Relaxed structures: Cd2HgTe3

One point defect at a time was put into Cd2HgTe3: Cd vacancy (site 2 of 4); Te vacancy (site 1 of 6). The perfect cell has 36 atoms. Its lattice was held, and the atoms relaxed.

Cd2HgTe3 (Cm), relaxed in r2SCAN (our DFT code):
{"group": "Cm", "cell": {"a": 17.185, "b": 4.643, "c": 11.053, "beta": 105.73}, "sites": [["Cd", "2a", 0.0556, 0, 0.6116], ["Cd", "2a", 0.1114, 0, 0.2222], ["Cd", "2a", 0.2223, 0.5, 0.9445], ["Cd", "2a", 0.4444, 0, 0.8883], ["Hg", "2a", 0.2778, 0.5, 0.5555], ["Hg", "2a", 0.3893, 0, 0.2775], ["Te", "2a", 0.0144, 0.5, 0.1525], ["Te", "2a", 0.0691, 0.5, 0.7637], ["Te", "2a", 0.18, 0, 0.4864], ["Te", "2a", 0.2356, 0, 0.0967], ["Te", "2a", 0.3473, 0.5, 0.8206], ["Te", "2a", 0.4027, 0.5, 0.4306]]}

Cd2HgTe3 (Cm), relaxed in PBEsol (our DFT code):
{"group": "Cm", "cell": {"a": 17.004, "b": 4.598, "c": 10.938, "beta": 105.74}, "sites": [["Cd", "2a", 0.0555, 0, 0.6114], ["Cd", "2a", 0.1114, 0, 0.222], ["Cd", "2a", 0.2222, 0.5, 0.9443], ["Cd", "2a", 0.4446, 0, 0.8886], ["Hg", "2a", 0.2776, 0.5, 0.5559], ["Hg", "2a", 0.3893, 0, 0.2777], ["Te", "2a", 0.0145, 0.5, 0.1528], ["Te", "2a", 0.0691, 0.5, 0.7634], ["Te", "2a", 0.18, 0, 0.4862], ["Te", "2a", 0.2357, 0, 0.0964], ["Te", "2a", 0.3475, 0.5, 0.8208], ["Te", "2a", 0.4025, 0.5, 0.4306]]}

Cd2HgTe3 (Cm), relaxed in LDA (CP2K):
{"group": "Cm", "cell": {"a": 16.913, "b": 4.568, "c": 10.875, "beta": 105.8}, "sites": [["Cd", "2a", 0.0555, 0, 0.6111], ["Cd", "2a", 0.1115, 0, 0.2217], ["Cd", "2a", 0.2223, 0.5, 0.9443], ["Cd", "2a", 0.4447, 0, 0.8884], ["Hg", "2a", 0.2775, 0.5, 0.5561], ["Hg", "2a", 0.3895, 0, 0.2778], ["Te", "2a", 0.0144, 0.5, 0.1528], ["Te", "2a", 0.0691, 0.5, 0.7634], ["Te", "2a", 0.1799, 0, 0.4861], ["Te", "2a", 0.2358, 0, 0.0966], ["Te", "2a", 0.3475, 0.5, 0.8209], ["Te", "2a", 0.4023, 0.5, 0.4308]]}

A neutral Cd vacancy (site 2 of 4) in Cd2HgTe3 (Cm), 36-atom cell, relaxed in r2SCAN (our DFT code):
35
Lattice="-2.9864 0 10.6415 -8.5925 -6.9646 0.0082 8.5925 -6.9646 -0.0082" pbc="T T T"
Te 3.749 -9.107 0.882
Te 3.749 -4.822 0.882
Te -4.855 -6.965 1.036
Te -0.233 -11.589 1.626
Te -0.213 -6.965 1.626
Te -0.233 -2.34 1.626
Cd 1.339 -9.294 2.327
Cd 1.339 -4.635 2.327
Cd -7.386 -6.965 2.376
Hg -2.86 -11.55 2.838
Hg -2.86 -2.379 2.838
Hg -2.731 -6.965 2.943
Te 5.662 -6.965 4.514
Te -2.966 -9.289 4.599
Te -2.966 -4.64 4.599
Te 1.664 -9.226 5.171
Te -6.918 -6.965 5.187
Te 1.664 -4.703 5.171
Hg -5.501 -9.343 5.957
Hg -5.501 -4.586 5.957
Hg 3.318 -6.965 6.094
Cd -9.447 -6.965 6.487
Cd -0.854 -9.209 6.552
Cd -0.854 -4.72 6.552
Te -1.092 -11.606 8.113
Te -1.092 -2.323 8.113
Te -0.957 -6.965 8.258
Te -5.066 -9.299 8.766
Te -5.066 -4.63 8.766
Te 3.293 -6.965 8.864
Cd -3.634 -11.719 9.415
Cd -3.524 -6.965 9.399
Cd -3.634 -2.21 9.415
Cd -7.607 -9.354 10.109
Cd -7.607 -4.576 10.109

A neutral Cd vacancy (site 2 of 4) in Cd2HgTe3 (Cm), 36-atom cell, relaxed in PBEsol (our DFT code):
35
Lattice="-2.9561 0 10.531 -8.5019 -6.8965 0.0091 8.5019 -6.8965 -0.0091" pbc="T T T"
Te 3.723 -8.972 0.838
Te 3.723 -4.821 0.838
Te -4.804 -6.897 1.019
Te -0.23 -11.471 1.61
Te -0.208 -6.897 1.61
Te -0.23 -2.322 1.61
Cd 1.343 -9.199 2.285
Cd -7.308 -6.897 2.346
Cd 1.343 -4.594 2.285
Hg -2.829 -11.453 2.813
Hg -2.829 -2.34 2.813
Hg -2.706 -6.897 2.916
Te 5.585 -6.897 4.48
Te -2.934 -9.202 4.551
Te -2.934 -4.591 4.551
Te 1.638 -9.142 5.11
Te -6.847 -6.897 5.133
Te 1.638 -4.651 5.11
Hg -5.438 -9.248 5.897
Hg -5.438 -4.545 5.897
Hg 3.233 -6.897 6.023
Cd -9.35 -6.897 6.425
Cd -0.853 -9.104 6.493
Cd -0.853 -4.689 6.493
Te -1.087 -11.489 8.031
Te -1.087 -2.304 8.031
Te -0.891 -6.897 8.22
Te -5.009 -9.204 8.681
Te -5.009 -4.589 8.681
Te 3.219 -6.897 8.788
Cd -3.605 -11.613 9.317
Cd -3.464 -6.897 9.296
Cd -3.605 -2.18 9.317
Cd -7.53 -9.274 10.011
Cd -7.53 -4.519 10.011

A neutral Cd vacancy (site 2 of 4) in Cd2HgTe3 (Cm), 36-atom cell, relaxed in LDA (CP2K):
35
Lattice="-2.9451 0 10.4685 -8.4564 -6.8517 0.0129 8.4564 -6.8517 -0.0129" pbc="T T T"
Te 3.708 -8.892 0.822
Te 3.708 -4.812 0.822
Te -4.778 -6.852 1.014
Te -0.229 -11.394 1.597
Te -0.214 -6.852 1.601
Te -0.229 -2.31 1.597
Cd 1.34 -9.134 2.264
Cd -7.269 -6.852 2.329
Cd 1.34 -4.569 2.264
Hg -2.806 -11.389 2.801
Hg -2.806 -2.314 2.801
Hg -2.698 -6.852 2.905
Te -2.927 -9.147 4.524
Te 5.548 -6.852 4.462
Te -2.927 -4.557 4.524
Te 1.621 -9.083 5.076
Te -6.812 -6.852 5.101
Te 1.621 -4.621 5.076
Hg -5.415 -9.187 5.866
Hg -5.415 -4.517 5.866
Hg 3.19 -6.852 5.983
Cd -9.296 -6.852 6.392
Cd -0.857 -9.04 6.453
Cd -0.857 -4.664 6.453
Te -1.082 -11.413 7.985
Te -1.082 -2.29 7.985
Te -0.867 -6.852 8.19
Te -4.984 -9.145 8.633
Te -4.984 -4.558 8.633
Te 3.175 -6.852 8.745
Cd -3.44 -6.852 9.24
Cd -3.589 -11.544 9.257
Cd -3.589 -2.16 9.257
Cd -7.49 -9.219 9.955
Cd -7.49 -4.485 9.955

A neutral Te vacancy (site 1 of 6) in Cd2HgTe3 (Cm), 36-atom cell, relaxed in r2SCAN (our DFT code):
35
Lattice="-2.9864 0 10.6415 -8.5925 -6.9646 0.0082 8.5925 -6.9646 -0.0082" pbc="T T T"
Te 3.73 -9.234 0.903
Te 3.73 -4.695 0.903
Te -4.819 -6.965 1.086
Te -0.233 -11.625 1.638
Te -0.233 -2.304 1.638
Te -0.111 -6.965 1.656
Cd 1.302 -9.341 2.379
Cd -7.351 -6.965 2.415
Cd 1.302 -4.588 2.379
Hg -2.815 -11.584 2.868
Hg -2.608 -6.965 2.904
Hg -2.815 -2.345 2.868
Te -3.048 -9.278 4.566
Te 5.63 -6.965 4.556
Te -3.048 -4.651 4.566
Te 1.691 -9.265 5.214
Te -6.94 -6.965 5.231
Te 1.691 -4.664 5.214
Hg -5.536 -9.307 6.112
Hg 3.335 -6.965 6.142
Hg -5.536 -4.622 6.112
Cd -0.858 -9.83 6.171
Cd -0.858 -4.099 6.171
Cd -9.47 -6.965 6.531
Te -1.115 -11.666 8.241
Te -1.115 -2.263 8.241
Te -4.857 -9.118 8.832
Te -4.857 -4.811 8.832
Te 3.167 -6.965 8.896
Cd -2.756 -6.965 9.343
Cd -3.767 -11.661 9.459
Cd -3.767 -2.268 9.459
Cd 0.036 -6.965 9.722
Cd -7.446 -9.255 10.086
Cd -7.446 -4.674 10.086

A neutral Te vacancy (site 1 of 6) in Cd2HgTe3 (Cm), 36-atom cell, relaxed in PBEsol (our DFT code):
35
Lattice="-2.9561 0 10.531 -8.5019 -6.8965 0.0091 8.5019 -6.8965 -0.0091" pbc="T T T"
Te 3.704 -9.139 0.887
Te 3.704 -4.654 0.887
Te -4.759 -6.897 1.077
Te -0.232 -11.513 1.616
Te -0.1 -6.897 1.627
Te -0.232 -2.28 1.616
Cd 1.294 -9.252 2.339
Cd 1.294 -4.541 2.339
Cd -7.271 -6.897 2.384
Hg -2.776 -11.51 2.854
Hg -2.575 -6.897 2.883
Hg -2.776 -2.283 2.854
Te -3.014 -9.196 4.504
Te 5.539 -6.897 4.542
Te -3.014 -4.597 4.504
Te 1.67 -9.199 5.149
Te 1.67 -4.594 5.149
Te -6.875 -6.897 5.175
Hg -5.45 -9.194 6.037
Hg -5.45 -4.599 6.037
Cd -0.859 -9.732 6.129
Hg 3.187 -6.897 6.053
Cd -0.859 -4.061 6.129
Cd -9.379 -6.897 6.474
Te -1.11 -11.559 8.176
Te -1.11 -2.234 8.176
Te -4.792 -9.012 8.742
Te -4.792 -4.781 8.742
Te 3.106 -6.897 8.809
Cd -2.708 -6.897 9.245
Cd -3.744 -11.548 9.358
Cd -3.744 -2.245 9.358
Cd 0.073 -6.897 9.623
Cd -7.358 -9.162 9.98
Cd -7.358 -4.631 9.98

A neutral Te vacancy (site 1 of 6) in Cd2HgTe3 (Cm), 36-atom cell, relaxed in LDA (CP2K):
35
Lattice="-2.9451 0 10.4685 -8.4564 -6.8517 0.0129 8.4564 -6.8517 -0.0129" pbc="T T T"
Te 3.687 -9.066 0.88
Te 3.687 -4.637 0.88
Te -4.739 -6.852 1.073
Te -0.235 -11.435 1.606
Te -0.106 -6.852 1.593
Te -0.235 -2.268 1.606
Cd 1.285 -9.186 2.319
Cd 1.285 -4.518 2.319
Cd -7.239 -6.852 2.37
Hg -2.757 -11.442 2.849
Hg -2.757 -2.262 2.849
Hg -2.566 -6.852 2.863
Te -3.002 -9.132 4.48
Te 5.504 -6.852 4.522
Te -3.002 -4.571 4.48
Te 1.652 -9.136 5.117
Te -6.843 -6.852 5.145
Te 1.652 -4.567 5.117
Hg -5.424 -9.134 5.999
Hg 3.14 -6.852 6.001
Hg -5.424 -4.57 5.999
Cd -0.866 -9.614 6.134
Cd -0.866 -4.089 6.134
Cd -9.329 -6.852 6.44
Te -1.104 -11.483 8.132
Te -1.104 -2.221 8.132
Te -4.768 -8.948 8.692
Te -4.768 -4.755 8.692
Te 3.089 -6.852 8.751
Cd -2.673 -6.852 9.161
Cd -3.722 -11.469 9.299
Cd -3.722 -2.234 9.299
Cd 0.087 -6.852 9.52
Cd -7.321 -9.109 9.931
Cd -7.321 -4.594 9.931
